Relaxed structures: CaLa2InO

In CaLa2InO, a fraction x of the O atoms was replaced by S. Every composition used one cell of 10 atoms with 2 of these sites, and the atoms and the lattice relaxed.

CaLa2InO (P4/mmm), relaxed in SG4 (VASP):
{"group": "P4/mmm", "cell": {"a": 5.01, "c": 4.866}, "sites": [["Ca", "1a", 0, 0, 0], ["In", "1c", 0.5, 0.5, 0], ["La", "2e", 0, 0.5, 0.5], ["O", "1b", 0, 0, 0.5]]}

CaLa2InO (P4/mmm), relaxed in r2SCAN+D3(BJ)-ATM (our DFT code):
{"group": "P4/mmm", "cell": {"a": 5.068, "c": 4.875}, "sites": [["Ca", "1a", 0, 0, 0], ["In", "1c", 0.5, 0.5, 0], ["La", "2e", 0, 0.5, 0.5], ["O", "1b", 0, 0, 0.5]]}

CaLa2InO (P4/mmm), relaxed in HSE06 (our DFT code):
{"group": "P4/mmm", "cell": {"a": 5.085, "c": 4.901}, "sites": [["Ca", "1a", 0, 0, 0], ["In", "1c", 0.5, 0.5, 0], ["La", "2e", 0, 0.5, 0.5], ["O", "1b", 0, 0, 0.5]]}

CaLa2InO (P4/mmm), relaxed in HISS (our DFT code):
{"group": "P4/mmm", "cell": {"a": 5.101, "c": 4.876}, "sites": [["Ca", "1a", 0, 0, 0], ["In", "1c", 0.5, 0.5, 0], ["La", "2e", 0, 0.5, 0.5], ["O", "1b", 0, 0, 0.5]]}

Ca2La4In2SO (I4/mmm), relaxed in PBEsol (our DFT code):
{"group": "I4/mmm", "cell": {"a": 7.401, "c": 10.013}, "sites": [["Ca", "4e", 0, 0, 0.2379], ["In", "4d", 0, 0.5, 0.25], ["La", "8h", 0.2396, 0.2396, 0], ["O", "2a", 0, 0, 0], ["S", "2b", 0, 0, 0.5]]}

Ca2La4In2SO (I4/mmm), relaxed in SG4 (VASP):
{"group": "I4/mmm", "cell": {"a": 7.396, "c": 10.043}, "sites": [["Ca", "4e", 0, 0, 0.2384], ["In", "4d", 0, 0.5, 0.25], ["La", "8h", 0.2399, 0.2399, 0], ["O", "2a", 0, 0, 0], ["S", "2b", 0, 0, 0.5]]}

Ca2La4In2SO (I4/mmm), relaxed in r2SCAN+D3(BJ)-ATM (our DFT code):
{"group": "I4/mmm", "cell": {"a": 7.48, "c": 10.081}, "sites": [["Ca", "4e", 0, 0, 0.2372], ["In", "4d", 0, 0.5, 0.25], ["La", "8h", 0.2397, 0.2397, 0], ["O", "2a", 0, 0, 0], ["S", "2b", 0, 0, 0.5]]}

Ca2La4In2SO (I4/mmm), relaxed in HSE06 (our DFT code):
{"group": "I4/mmm", "cell": {"a": 7.501, "c": 10.138}, "sites": [["Ca", "4e", 0, 0, 0.2375], ["In", "4d", 0, 0.5, 0.25], ["La", "8h", 0.2406, 0.2406, 0], ["O", "2a", 0, 0, 0], ["S", "2b", 0, 0, 0.5]]}

Ca2La4In2SO (I4/mmm), relaxed in HISS (our DFT code):
{"group": "I4/mmm", "cell": {"a": 7.515, "c": 10.119}, "sites": [["Ca", "4e", 0, 0, 0.237], ["In", "4d", 0, 0.5, 0.25], ["La", "8h", 0.2408, 0.2408, 0], ["O", "2a", 0, 0, 0], ["S", "2b", 0, 0, 0.5]]}

CaLa2InS (P4/mmm), relaxed in r2SCAN (our DFT code):
{"group": "P4/mmm", "cell": {"a": 5.544, "c": 5.277}, "sites": [["Ca", "1a", 0, 0, 0], ["In", "1c", 0.5, 0.5, 0], ["La", "2e", 0, 0.5, 0.5], ["S", "1b", 0, 0, 0.5]]}

CaLa2InS (P4/mmm), relaxed in r2SCAN+D3(BJ)-ATM (our DFT code):
{"group": "P4/mmm", "cell": {"a": 5.524, "c": 5.25}, "sites": [["Ca", "1a", 0, 0, 0], ["In", "1c", 0.5, 0.5, 0], ["La", "2e", 0, 0.5, 0.5], ["S", "1b", 0, 0, 0.5]]}

CaLa2InS (P4/mmm), relaxed in HSE06 (our DFT code):
{"group": "P4/mmm", "cell": {"a": 5.535, "c": 5.28}, "sites": [["Ca", "1a", 0, 0, 0], ["In", "1c", 0.5, 0.5, 0], ["La", "2e", 0, 0.5, 0.5], ["S", "1b", 0, 0, 0.5]]}

CaLa2InS (P4/mmm), relaxed in HISS (our DFT code):
{"group": "P4/mmm", "cell": {"a": 5.544, "c": 5.277}, "sites": [["Ca", "1a", 0, 0, 0], ["In", "1c", 0.5, 0.5, 0], ["La", "2e", 0, 0.5, 0.5], ["S", "1b", 0, 0, 0.5]]}
